MoFeCoPb (F-43m)

MoFeCoPb was modelled from CrFeCoGa (F-43m) by replacing Ga by Pb, then replacing Cr by Mo.

We optimised the atoms and lattice with plane-wave r2SCAN in our DFT code, keeping the symmetry. For comparison we relaxed it with the hybrid HSE06 (our DFT code) and PBEsol (our DFT code).

Computing times, on virtual CPUs of a shared AMD EPYC server
Method | k-points | One run
r2SCAN (our DFT code) | 10×10×10 | 48 s on 1 CPU
PBEsol (our DFT code) | 10×10×10 | 30 s on 1 CPU
r2SCAN-L (VASP) | 10×10×10 | not given
r2SCAN+rVV10 (our DFT code) | 10×10×10 | 28 s on 1 CPU
HSE06 (our DFT code) | 8×8×8 | 47 s on 6 CPUs
RPA@PBEsol (VASP) | n/a | not given
PBEsol+DMFT (w2dynamics) | 16×16×16 | not given
One run is the wall time to compute the 4-atom cell from scratch, at fixed geometry with those k-points, plus any analysis of its bands, orbitals and charges, which differs between methods. The RPA's time for a cell covers about twenty starts of its program, on the primitive cell and several k-meshes, which count as one run. DMFT's k-points and times are for primitive cells, which can have fewer atoms, and one run covers its bands and all the iterations of its loop.

r2SCAN tends to overstate a metal's moments. HSE06 tends to make a metal's bands too wide and its moments too large, so a GGA is often nearer to measurement. The density of states is a broadened average over interpolated bands, and can be 20% or more from the value at the Fermi level itself. The spins were started parallel, and another order may lie lower.

The crystal is cubic (F-43m). Its primitive cell in extended XYZ format, in Å:
4
Lattice="3.0874 -2.1831 -2.1831 0 0 -4.3662 3.0874 2.1831 -2.1831" pbc="T T T"
Mo 0 0 0
Fe 4.631 0 -6.549
Co 1.544 0 -2.183
Pb 3.087 0 -4.366

Formation energy (eV/atom): r2SCAN gives 0.575, PBEsol gives 0.495
Spin moment per atom (μB): r2SCAN gives 0.76, HSE06 gives 1.24, PBEsol gives 0.73
Volume per atom (Å³): r2SCAN gives 14.71, PBEsol gives 14.34
Bulk modulus (GPa): PBEsol gives 199
Density of states at E_F (states/eV per atom): r2SCAN gives 0.90, HSE06 gives 0.64, PBEsol gives 0.88

It has no band gap in r2SCAN, and the states at the Fermi level are mainly Mo d and Fe d. It has none in HSE06 either. LDA in the program GPAW disagrees on the density of states at E_F, giving 1.16 states/eV per atom. The machine-learned potential PET-OMat-S disagrees on the bulk modulus, giving 146 GPa. Local-orbital PBEsol in the program CP2K has no result, as it didn't converge within the allowed steps. Dynamical mean-field theory (PBEsol+DMFT in w2dynamics; U = 7.3 eV and J = 0.88 eV on Co d; U = 6.6 eV and J = 0.82 eV on Fe d; U = 3.2 eV and J = 0.53 eV on Mo d) describes the paramagnet at 600 K. Such results depend on U and J. The paramagnet is a bad metal, in which d electrons of Fe scatter too strongly to form quasiparticles, so it has no mass enhancement. It has unscreened d moments of up to 1.6 μB.

At 0 K, r2SCAN finds no imaginary vibration at the zone centre, though HSE06 finds it unstable against strain. In r2SCAN it is unstable against its elements. The RPA's numerical error is about 5 meV per atom in a crystal with a clear gap and 15 in one without (40 in a magnetic metal), or at times three times that, so it doesn't resolve smaller differences. Its formation energies count from magnetic elements whose own energies can be 0.1 to 0.2 eV per atom off. In RPA@PBEsol (VASP), at the r2SCAN geometry and so with some strain energy, this crystal's formation energy from the elements is 0.463 eV/atom.